Relaxed structures: GaAl3AsSb3

One point defect at a time was put into GaAl3AsSb3: Sb-on-As antisite; Sb vacancy (site 3 of 3). The perfect cell has 32 atoms. Its lattice was held, and the atoms relaxed.

GaAl3AsSb3 (P3m1), relaxed in N12 (VASP):
{"group": "P3m1", "cell": {"a": 4.24, "c": 13.945}, "sites": [["Al", "1a", 0, 0, 0.2538], ["Al", "1c", "2/3", "1/3", 0.5115], ["Al", "1c", "2/3", "1/3", 0.9967], ["As", "1c", "2/3", "1/3", 0.6873], ["Ga", "1a", 0, 0, 0.7399], ["Sb", "1a", 0, 0, 0.4436], ["Sb", "1a", 0, 0, 0.9306], ["Sb", "1c", "2/3", "1/3", 0.1868]]}

GaAl3AsSb3 (P3m1), relaxed in r2SCAN+D3(BJ)-ATM (our DFT code):
{"group": "P3m1", "cell": {"a": 4.256, "c": 14.019}, "sites": [["Al", "1a", 0, 0, 0.7459], ["Al", "1c", "2/3", "1/3", 0.0036], ["Al", "1c", "2/3", "1/3", 0.4881], ["As", "1c", "2/3", "1/3", 0.3122], ["Ga", "1a", 0, 0, 0.2599], ["Sb", "1a", 0, 0, 0.0703], ["Sb", "1a", 0, 0, 0.5563], ["Sb", "1c", "2/3", "1/3", 0.8135]]}

A neutral Sb-on-As antisite in GaAl3AsSb3 (P3m1), 32-atom cell, relaxed in r2SCAN (our DFT code):
{"group": "P3m1", "cell": {"a": 8.551, "c": 14.081}, "sites": [["Al", "1a", 0, 0, 0.0045], ["Al", "1a", 0, 0, 0.5008], ["Al", "1c", "2/3", "1/3", 0.744], ["Al", "3d", 0.0009, 0.5005, 0.4882], ["Al", "3d", 0.1673, 0.3345, 0.748], ["Al", "3d", 0.5004, 0.0009, 0.0021], ["As", "3d", 0.0016, 0.5008, 0.3121], ["Ga", "1c", "2/3", "1/3", 0.2582], ["Ga", "3d", 0.1728, 0.3455, 0.2565], ["Sb", "1a", 0, 0, 0.3136], ["Sb", "1a", 0, 0, 0.814], ["Sb", "1c", "2/3", "1/3", 0.0695], ["Sb", "1c", "2/3", "1/3", 0.5542], ["Sb", "3d", 0.1678, 0.3357, 0.068], ["Sb", "3d", 0.1686, 0.3372, 0.559], ["Sb", "3d", 0.501, 0.002, 0.813]]}

A neutral Sb-on-As antisite in GaAl3AsSb3 (P3m1), 32-atom cell, relaxed in PBEsol (our DFT code):
{"group": "P3m1", "cell": {"a": 8.524, "c": 14.019}, "sites": [["Al", "1a", 0, 0, 0.0049], ["Al", "1a", 0, 0, 0.5006], ["Al", "1c", "2/3", "1/3", 0.7433], ["Al", "3d", 0.0011, 0.5006, 0.4875], ["Al", "3d", 0.1673, 0.3346, 0.748], ["Al", "3d", 0.5007, 0.0014, 0.0023], ["As", "3d", 0.0014, 0.5007, 0.3111], ["Ga", "1c", "2/3", "1/3", 0.2597], ["Ga", "3d", 0.1729, 0.3459, 0.2571], ["Sb", "1a", 0, 0, 0.3129], ["Sb", "1a", 0, 0, 0.8142], ["Sb", "1c", "2/3", "1/3", 0.0705], ["Sb", "1c", "2/3", "1/3", 0.5536], ["Sb", "3d", 0.1679, 0.3358, 0.0683], ["Sb", "3d", 0.1687, 0.3375, 0.559], ["Sb", "3d", 0.5012, 0.0024, 0.8132]]}

A neutral Sb-on-As antisite in GaAl3AsSb3 (P3m1), 32-atom cell, relaxed in N12 (VASP):
{"group": "P3m1", "cell": {"a": 8.481, "c": 13.945}, "sites": [["Al", "1a", 0, 0, 0.7442], ["Al", "1b", "1/3", "2/3", 0.0038], ["Al", "1b", "1/3", "2/3", 0.5016], ["Al", "3d", 0.3326, 0.1663, 0.002], ["Al", "3d", 0.3338, 0.1669, 0.4879], ["Al", "3d", 0.5007, 0.0014, 0.7474], ["As", "3d", 0.3345, 0.1672, 0.3121], ["Ga", "1a", 0, 0, 0.2591], ["Ga", "3d", 0.5063, 0.0125, 0.2579], ["Sb", "1a", 0, 0, 0.0689], ["Sb", "1a", 0, 0, 0.5544], ["Sb", "1b", "1/3", "2/3", 0.3144], ["Sb", "1b", "1/3", "2/3", 0.8132], ["Sb", "3d", 0.3316, 0.1658, 0.8128], ["Sb", "3d", 0.501, 0.0021, 0.0678], ["Sb", "3d", 0.5022, 0.0044, 0.5587]]}

A neutral Sb-on-As antisite in GaAl3AsSb3 (P3m1), 32-atom cell, relaxed in r2SCAN+D3(BJ)-ATM (our DFT code):
{"group": "P3m1", "cell": {"a": 8.512, "c": 14.019}, "sites": [["Al", "1a", 0, 0, 0.7438], ["Al", "1b", "1/3", "2/3", 0.0045], ["Al", "1b", "1/3", "2/3", 0.5009], ["Al", "3d", 0.3324, 0.1662, 0.0021], ["Al", "3d", 0.3342, 0.1671, 0.488], ["Al", "3d", 0.5006, 0.0012, 0.748], ["As", "3d", 0.3348, 0.1674, 0.3119], ["Ga", "1a", 0, 0, 0.2584], ["Ga", "3d", 0.5061, 0.0123, 0.2565], ["Sb", "1a", 0, 0, 0.0697], ["Sb", "1a", 0, 0, 0.5541], ["Sb", "1b", "1/3", "2/3", 0.3135], ["Sb", "1b", "1/3", "2/3", 0.8141], ["Sb", "3d", 0.3313, 0.1656, 0.8131], ["Sb", "3d", 0.5012, 0.0024, 0.0681], ["Sb", "3d", 0.502, 0.004, 0.559]]}

A neutral Sb vacancy (site 3 of 3) in GaAl3AsSb3 (P3m1), 32-atom cell, spin-polarized, relaxed in r2SCAN (our DFT code):
{"group": "P3m1", "cell": {"a": 8.551, "c": 14.081}, "sites": [["Al", "1a", 0, 0, 0.0049], ["Al", "1a", 0, 0, 0.4887], ["Al", "1c", "2/3", "1/3", 0.743], ["Al", "3d", 0.0026, 0.5013, 0.4871], ["Al", "3d", 0.1669, 0.3339, 0.7481], ["Al", "3d", 0.5185, 0.037, 0.0065], ["As", "1a", 0, 0, 0.3125], ["As", "3d", 0.0057, 0.5029, 0.3091], ["Ga", "1c", "2/3", "1/3", 0.2924], ["Ga", "3d", 0.1632, 0.3263, 0.2531], ["Sb", "1a", 0, 0, 0.8136], ["Sb", "1c", "2/3", "1/3", 0.5525], ["Sb", "3d", 0.1666, 0.3333, 0.5566], ["Sb", "3d", 0.1693, 0.3386, 0.0648], ["Sb", "3d", 0.5013, 0.0027, 0.815]]}

A neutral Sb vacancy (site 3 of 3) in GaAl3AsSb3 (P3m1), 32-atom cell, spin-polarized, relaxed in PBEsol (our DFT code):
{"group": "P3m1", "cell": {"a": 8.524, "c": 14.019}, "sites": [["Al", "1a", 0, 0, 0.006], ["Al", "1a", 0, 0, 0.4892], ["Al", "1c", "2/3", "1/3", 0.7417], ["Al", "3d", 0.0034, 0.5017, 0.4864], ["Al", "3d", 0.167, 0.3339, 0.7489], ["Al", "3d", 0.5221, 0.0443, 0.0077], ["As", "1a", 0, 0, 0.3122], ["As", "3d", 0.0069, 0.5035, 0.3078], ["Ga", "1c", "2/3", "1/3", 0.2944], ["Ga", "3d", 0.1629, 0.3259, 0.2523], ["Sb", "1a", 0, 0, 0.8144], ["Sb", "1c", "2/3", "1/3", 0.5509], ["Sb", "3d", 0.1668, 0.3335, 0.5572], ["Sb", "3d", 0.1704, 0.3408, 0.0636], ["Sb", "3d", 0.5018, 0.0036, 0.816]]}

A neutral Sb vacancy (site 3 of 3) in GaAl3AsSb3 (P3m1), 32-atom cell, spin-polarized, relaxed in N12 (VASP):
{"group": "P3m1", "cell": {"a": 8.481, "c": 13.945}, "sites": [["Al", "1a", 0, 0, 0.0051], ["Al", "1a", 0, 0, 0.4892], ["Al", "1c", "2/3", "1/3", 0.7414], ["Al", "3d", 0.0039, 0.5019, 0.4873], ["Al", "3d", 0.1667, 0.3334, 0.7482], ["Al", "3d", 0.5227, 0.0454, 0.0055], ["As", "1a", 0, 0, 0.3129], ["As", "3d", 0.0073, 0.5037, 0.3098], ["Ga", "1c", "2/3", "1/3", 0.303], ["Ga", "3d", 0.1629, 0.3259, 0.2526], ["Sb", "1a", 0, 0, 0.8139], ["Sb", "1c", "2/3", "1/3", 0.5507], ["Sb", "3d", 0.1665, 0.333, 0.5572], ["Sb", "3d", 0.1704, 0.3407, 0.0624], ["Sb", "3d", 0.5017, 0.0033, 0.8145]]}

A neutral Sb vacancy (site 3 of 3) in GaAl3AsSb3 (P3m1), 32-atom cell, spin-polarized, relaxed in r2SCAN+D3(BJ)-ATM (our DFT code):
{"group": "P3m1", "cell": {"a": 8.512, "c": 14.019}, "sites": [["Al", "1a", 0, 0, 0.005], ["Al", "1a", 0, 0, 0.489], ["Al", "1c", "2/3", "1/3", 0.7425], ["Al", "3d", 0.0027, 0.5013, 0.4867], ["Al", "3d", 0.1671, 0.3342, 0.7484], ["Al", "3d", 0.5201, 0.0401, 0.0073], ["As", "1a", 0, 0, 0.3125], ["As", "3d", 0.0059, 0.503, 0.3085], ["Ga", "1c", "2/3", "1/3", 0.2912], ["Ga", "3d", 0.1631, 0.3262, 0.2529], ["Sb", "1a", 0, 0, 0.8137], ["Sb", "1c", "2/3", "1/3", 0.5521], ["Sb", "3d", 0.1668, 0.3335, 0.5568], ["Sb", "3d", 0.1696, 0.3391, 0.0646], ["Sb", "3d", 0.5016, 0.0032, 0.8157]]}
